Relaxed structures: Fe3Co2PtNi2

In Fe3Co2PtNi2, every Fe atom was replaced by Mn or Cu. Each began in the structure of Fe3Co2PtNi2, and the atoms and the lattice relaxed within its symmetry.

Fe3Co2PtNi2 (Fmmm), spin-polarized, relaxed in r2SCAN (doubtful: it relaxed to a cell whose proportions differ from the given one's by over 8%):
{"group": "Fmmm", "cell": {"a": 6.71, "b": 7.491, "c": 7.578}, "sites": [["Co", "8d", 0.25, 0, 0.25], ["Fe", "4b", 0, 0, 0.5], ["Fe", "8c", 0, 0.25, 0.25], ["Ni", "8e", 0.25, 0.25, 0], ["Pt", "4a", 0, 0, 0]]}

Cu3Co2PtNi2 (Fmmm), spin-polarized, relaxed in r2SCAN:
{"group": "Fmmm", "cell": {"a": 6.806, "b": 7.388, "c": 7.534}, "sites": [["Co", "8d", 0.25, 0, 0.25], ["Cu", "4b", 0, 0, 0.5], ["Cu", "8e", 0.25, 0.25, 0], ["Ni", "8c", 0, 0.25, 0.25], ["Pt", "4a", 0, 0, 0]]}

Cu3Co2PtNi2 (Fmmm), spin-polarized, relaxed in HSE06 (doubtful):
{"group": "Fmmm", "cell": {"a": 6.74, "b": 7.692, "c": 7.746}, "sites": [["Co", "8e", 0.25, 0.25, 0], ["Cu", "4b", 0, 0, 0.5], ["Cu", "8d", 0.25, 0, 0.25], ["Ni", "8c", 0, 0.25, 0.25], ["Pt", "4a", 0, 0, 0]]}
